Crystal record: NaAg2NiF6 (P1)

The starting structure is that of NaTl2RhF6 (Fm-3m), with Rh replaced by Ni, and Tl replaced by Ag.

VASP relaxed the atoms and the lattice in PBE+U, with PBE PAW potentials (F, Na_pv, Ni_pv, Ag), a 520 eV cutoff, Gaussian smearing of 0.05 eV, U = 6.2 eV on Ni d and 5×5×5 k-points along the computed cell's own vectors. r2SCAN was run once at that geometry, with no U, from the same starting spins. The spins are collinear and spin–orbit coupling is left out, so no moment has an orbital part. An atom's moment is the part within a sphere round it, so the atoms' moments needn't add up to the cell's. In a test, such moments on V to Ni lay typically 0.2 to 0.4 μB from measured ordered moments. In a test, a search of spin orders like the one below ended with antiparallel spins for three in four known antiferromagnets, and with parallel ones for seven in eight ferromagnets.

Computing times, on virtual CPUs of a shared Intel Xeon server
Method | k-points | Work | Runs | Total CPU time
PBE+U (VASP) | 5×5×5 | 1 cell of 10 atoms, relaxed | 52 | 41 h
r2SCAN (VASP) | 5×5×5 | 1 cell of 10 atoms, fixed geometry | 1 | 2.6 h
A total includes any relaxation, mostly from another method's geometry, and further runs for band edges, spin states, other properties or references, whose cells and meshes can differ.

In a metal, r2SCAN tends to overstate moments. The PBE+U formation energy is against the pure elements, each relaxed by the same method but with no U on Ni. It includes the fitted corrections of Wang et al. (2021) that the Materials Project uses: −0.462 eV for each F and −2.541 eV for each Ni. In a test on known compounds, such values lay typically 0.05 eV per atom from measured enthalpies, and over 0.18 in one case of ten. It doesn't show whether the crystal is stable against other compounds.

The crystal is triclinic (P1). Its 10-atom cell in POSCAR format:
NaAg2NiF6
1.0
0.3022 4.221 4.2824
4.2821 0.2356 4.3489
4.2867 4.2921 0.231
F Na Ni Ag
6 1 1 2
Direct
0.9026 0.6546 0.2774
0.6475 0.2374 0.9014
0.3796 0.8097 0.0942
0.8039 0.1262 0.3505
0.0918 0.373 0.7898
0.2576 0.8845 0.6662
0.4826 0.4959 0.5021
0.9999 0.0127 0.0086
0.2066 0.2144 0.2117
0.6887 0.7064 0.7019

Spin moments in μB, in the same order of atoms:
PBE+U: 0.10 0.06 0.11 0.06 0.08 0.08 0.00 1.84 0.24 0.39
r2SCAN: 0.12 0.07 0.11 0.07 0.10 0.09 0.00 1.81 0.21 0.40

Net spin moment of the 10-atom cell: PBE+U gives 3.00 μB, r2SCAN gives 3.00 μB
Formation energy: PBE+U gives −1.963 eV/atom
Volume: PBE+U gives 14.33 Å³ per atom

In PBE+U the state given has parallel spins, and no gap or one of under 0.1 eV. Its spins started with sizes of 1 μB on Ni. The crystal was first relaxed from a start with parallel spins, and two other patterns of signs were then tried at that geometry. The first state was taken further. The nearest other had antiparallel spins that cancel, and lay 12 meV per atom of Ni above it. An order that wasn't tried may lie lower. While the symmetry was kept, the lowest of these states had partly filled d levels and no gap. So it was relaxed again with no symmetry, which lets the d orbitals fill otherwise. That lowered it by 164 meV per atom, and gave the structure and values here. The orders weren't compared again. Any distortions of under 0.02 Å were then averaged out. The crystal started in the space group Fm-3m and ended in P1. That change may belong to this one state at 0 K, and need not be seen in a sample.